Crystal record: Nb4S3Se4Te (Cm)

This crystal was built from W4S3Se4Te (Cm; itself made from WSe2 by substitution) by replacing W by Nb.

Structure relaxed by r2SCAN+D3(BJ) in the program VASP. Relaxed separately: rev-vdW-DF2 (VASP).

Computing times, on virtual CPUs of a shared AMD EPYC server
Method | k-points | One run
r2SCAN+D3(BJ) (VASP) | 9×5×9 | 3.8 min on 16 CPUs
rev-vdW-DF2 (VASP) | 9×5×9 | 3.8 min on 12 CPUs
r2SCAN+rVV10 (VASP) | 9×5×9 | 11 min on 8 CPUs
HSE06 (VASP) | 5×3×5 | 45 min on 16 CPUs
One run is the wall time to compute the 12-atom cell from scratch, at fixed geometry with those k-points, plus any analysis of its bands, orbitals and charges, which differs between methods.

The formation energy's elemental references include the S8 molecule. The density of states is a broadened average over interpolated bands, and can be 20% or more from the value at the Fermi level itself.

data_Nb4S3Se4Te
_symmetry_space_group_name_H-M 'Cm'
_symmetry_Int_Tables_number 8
_cell_length_a 26.347
_cell_length_b 3.44
_cell_length_c 5.955
_cell_angle_alpha 90
_cell_angle_beta 102.73
_cell_angle_gamma 90
loop_
_atom_site_label
_atom_site_fract_x
_atom_site_fract_y
_atom_site_fract_z
S1 0.19 0 0.8486
S2 0.8155 0 0.1663
S3 0.4312 0 0.7765
Se1 0.9374 0 0.2841
Se2 0.0627 0 0.7167
Se3 0.6925 0 0.3408
Se4 0.3058 0 0.651
Te1 0.5575 0 0.209
Nb1 0.372 0 0.0446
Nb2 0.6309 0 0.9315
Nb3 0.8728 0 0.5621
Nb4 0.1316 0 0.4689

Property | r2SCAN+D3(BJ) | rev-vdW-DF2
Formation energy (eV/atom) | −1.028 | −0.939
Volume per atom (Å³) | 21.93 | 21.81
Density of states within 0.4 eV of E_F (states/eV per atom) | 0.65 | 0.74

It has no band gap in r2SCAN+D3(BJ), and the states at the Fermi level are mainly Nb d. The tight-binding model GFN1-xTB has no result, as it relaxes the crystal to another structure.